Relaxed structures: Mg5Zr4

Biaxial strain was applied to Mg5Zr4 in the (110) plane. Positive strain is tensile. The atoms and the rest of the lattice relaxed, so that the only stress is the imposed one.

Mg5Zr4 (I4/mmm), relaxed in PBEsol:
{"group": "I4/mmm", "cell": {"a": 9.897, "c": 4.078}, "sites": [["Mg", "2a", 0, 0, 0], ["Mg", "8h", 0.1704, 0.1704, 0.5], ["Zr", "8i", 0, 0.3418, 0]]}

Mg5Zr4 (I4/mmm), relaxed in r2SCAN+D3(BJ):
{"group": "I4/mmm", "cell": {"a": 9.73, "c": 4.234}, "sites": [["Mg", "2a", 0, 0, 0], ["Mg", "8h", 0.1689, 0.1689, 0.5], ["Zr", "8i", 0, 0.3384, 0]]}

Mg5Zr4 (I4/mmm), relaxed in HSE06:
{"group": "I4/mmm", "cell": {"a": 9.803, "c": 4.264}, "sites": [["Mg", "2a", 0, 0, 0], ["Mg", "8h", 0.1702, 0.1702, 0.5], ["Zr", "8i", 0, 0.3398, 0]]}

Mg5Zr4 (I4/mmm), -2% biaxial strain in the (110) plane, relaxed in r2SCAN:
{"group": "Fmmm", "cell": {"a": 4.17, "b": 13.601, "c": 14.169}, "sites": [["Mg", "4a", 0, 0, 0], ["Mg", "8h", 0, 0.17, 0.5], ["Mg", "8i", 0, 0, 0.3311], ["Zr", "16m", 0, 0.1692, 0.1699]]}

Mg5Zr4 (I4/mmm), -2% biaxial strain in the (110) plane, relaxed in PBEsol:
{"group": "Fmmm", "cell": {"a": 3.996, "b": 13.717, "c": 14.268}, "sites": [["Mg", "4a", 0, 0, 0], ["Mg", "8h", 0, 0.1706, 0.5], ["Mg", "8i", 0, 0, 0.3302], ["Zr", "16m", 0, 0.1704, 0.1713]]}

Mg5Zr4 (I4/mmm), -2% biaxial strain in the (110) plane, relaxed in r2SCAN+D3(BJ):
{"group": "Fmmm", "cell": {"a": 4.149, "b": 13.485, "c": 14.043}, "sites": [["Mg", "4a", 0, 0, 0], ["Mg", "8h", 0, 0.1695, 0.5], ["Mg", "8i", 0, 0, 0.3315], ["Zr", "16m", 0, 0.1689, 0.1694]]}

Mg5Zr4 (I4/mmm), -2% biaxial strain in the (110) plane, relaxed in HSE06:
{"group": "Fmmm", "cell": {"a": 4.179, "b": 13.586, "c": 14.144}, "sites": [["Mg", "4a", 0, 0, 0], ["Mg", "8h", 0, 0.1709, 0.5], ["Mg", "8i", 0, 0, 0.3304], ["Zr", "16m", 0, 0.1694, 0.1702]]}

Mg5Zr4 (I4/mmm), -1% biaxial strain in the (110) plane, relaxed in r2SCAN:
{"group": "Fmmm", "cell": {"a": 4.212, "b": 13.74, "c": 14.02}, "sites": [["Mg", "4a", 0, 0, 0], ["Mg", "8h", 0, 0.1697, 0.5], ["Mg", "8i", 0, 0, 0.3308], ["Zr", "16m", 0, 0.1694, 0.1697]]}

Mg5Zr4 (I4/mmm), -1% biaxial strain in the (110) plane, relaxed in PBEsol:
{"group": "Fmmm", "cell": {"a": 4.037, "b": 13.857, "c": 14.138}, "sites": [["Mg", "4a", 0, 0, 0], ["Mg", "8h", 0, 0.1706, 0.5], ["Mg", "8i", 0, 0, 0.3299], ["Zr", "16m", 0, 0.1706, 0.1711]]}

Mg5Zr4 (I4/mmm), -1% biaxial strain in the (110) plane, relaxed in r2SCAN+D3(BJ):
{"group": "Fmmm", "cell": {"a": 4.192, "b": 13.623, "c": 13.898}, "sites": [["Mg", "4a", 0, 0, 0], ["Mg", "8h", 0, 0.1692, 0.5], ["Mg", "8i", 0, 0, 0.3313], ["Zr", "16m", 0, 0.169, 0.1693]]}

Mg5Zr4 (I4/mmm), -1% biaxial strain in the (110) plane, relaxed in HSE06:
{"group": "Fmmm", "cell": {"a": 4.222, "b": 13.725, "c": 14.0}, "sites": [["Mg", "4a", 0, 0, 0], ["Mg", "8h", 0, 0.1705, 0.5], ["Mg", "8i", 0, 0, 0.3301], ["Zr", "16m", 0, 0.1696, 0.17]]}

Mg5Zr4 (I4/mmm), +1% biaxial strain in the (110) plane, relaxed in r2SCAN:
{"group": "Fmmm", "cell": {"a": 4.297, "b": 13.735, "c": 14.017}, "sites": [["Mg", "4a", 0, 0, 0], ["Mg", "8h", 0, 0.1697, 0.5], ["Mg", "8i", 0, 0, 0.3309], ["Zr", "16m", 0, 0.1695, 0.1699]]}

Mg5Zr4 (I4/mmm), +1% biaxial strain in the (110) plane, relaxed in PBEsol:
{"group": "Fmmm", "cell": {"a": 4.118, "b": 13.852, "c": 14.137}, "sites": [["Mg", "4a", 0, 0, 0], ["Mg", "8h", 0, 0.1707, 0.5], ["Mg", "8i", 0, 0, 0.3299], ["Zr", "16m", 0, 0.1707, 0.1712]]}

Mg5Zr4 (I4/mmm), +1% biaxial strain in the (110) plane, relaxed in r2SCAN+D3(BJ):
{"group": "Fmmm", "cell": {"a": 4.276, "b": 13.618, "c": 13.898}, "sites": [["Mg", "4a", 0, 0, 0], ["Mg", "8h", 0, 0.1692, 0.5], ["Mg", "8i", 0, 0, 0.3314], ["Zr", "16m", 0, 0.1691, 0.1694]]}

Mg5Zr4 (I4/mmm), +1% biaxial strain in the (110) plane, relaxed in HSE06:
{"group": "Fmmm", "cell": {"a": 4.307, "b": 13.724, "c": 14.002}, "sites": [["Mg", "4a", 0, 0, 0], ["Mg", "8h", 0, 0.1706, 0.5], ["Mg", "8i", 0, 0, 0.3301], ["Zr", "16m", 0, 0.1698, 0.1702]]}

Mg5Zr4 (I4/mmm), +2% biaxial strain in the (110) plane, relaxed in r2SCAN:
{"group": "Fmmm", "cell": {"a": 4.34, "b": 13.581, "c": 14.156}, "sites": [["Mg", "4a", 0, 0, 0], ["Mg", "8h", 0, 0.17, 0.5], ["Mg", "8i", 0, 0, 0.3313], ["Zr", "16m", 0, 0.1694, 0.1702]]}

Mg5Zr4 (I4/mmm), +2% biaxial strain in the (110) plane, relaxed in PBEsol:
{"group": "Fmmm", "cell": {"a": 4.159, "b": 13.701, "c": 14.277}, "sites": [["Mg", "4a", 0, 0, 0], ["Mg", "8h", 0, 0.171, 0.5], ["Mg", "8i", 0, 0, 0.3301], ["Zr", "16m", 0, 0.1706, 0.1716]]}

Mg5Zr4 (I4/mmm), +2% biaxial strain in the (110) plane, relaxed in r2SCAN+D3(BJ):
{"group": "Fmmm", "cell": {"a": 4.319, "b": 13.467, "c": 14.036}, "sites": [["Mg", "4a", 0, 0, 0], ["Mg", "8h", 0, 0.1695, 0.5], ["Mg", "8i", 0, 0, 0.3317], ["Zr", "16m", 0, 0.169, 0.1697]]}

Mg5Zr4 (I4/mmm), +2% biaxial strain in the (110) plane, relaxed in HSE06:
{"group": "Fmmm", "cell": {"a": 4.349, "b": 13.574, "c": 14.141}, "sites": [["Mg", "4a", 0, 0, 0], ["Mg", "8h", 0, 0.171, 0.5], ["Mg", "8i", 0, 0, 0.3305], ["Zr", "16m", 0, 0.1697, 0.1705]]}

Mg5Zr4 (I4/mmm), +2% biaxial strain in the (110) plane, other dimensions held, relaxed in r2SCAN:
{"group": "Fmmm", "cell": {"a": 4.34, "b": 13.879, "c": 14.156}, "sites": [["Mg", "4a", 0, 0, 0], ["Mg", "8h", 0, 0.1702, 0.5], ["Mg", "8i", 0, 0, 0.3304], ["Zr", "16m", 0, 0.17, 0.1704]]}

Mg5Zr4 (I4/mmm), +2% biaxial strain in the (110) plane, other dimensions held, relaxed in PBEsol:
{"group": "Fmmm", "cell": {"a": 4.159, "b": 13.997, "c": 14.277}, "sites": [["Mg", "4a", 0, 0, 0], ["Mg", "8h", 0, 0.1712, 0.5], ["Mg", "8i", 0, 0, 0.3293], ["Zr", "16m", 0, 0.1713, 0.1719]]}

Mg5Zr4 (I4/mmm), +2% biaxial strain in the (110) plane, other dimensions held, relaxed in r2SCAN+D3(BJ):
{"group": "Fmmm", "cell": {"a": 4.319, "b": 13.76, "c": 14.036}, "sites": [["Mg", "4a", 0, 0, 0], ["Mg", "8h", 0, 0.1697, 0.5], ["Mg", "8i", 0, 0, 0.3309], ["Zr", "16m", 0, 0.1696, 0.17]]}

Mg5Zr4 (I4/mmm), +2% biaxial strain in the (110) plane, other dimensions held, relaxed in HSE06:
{"group": "Fmmm", "cell": {"a": 4.349, "b": 13.863, "c": 14.141}, "sites": [["Mg", "4a", 0, 0, 0], ["Mg", "8h", 0, 0.1712, 0.5], ["Mg", "8i", 0, 0, 0.3295], ["Zr", "16m", 0, 0.1704, 0.1708]]}
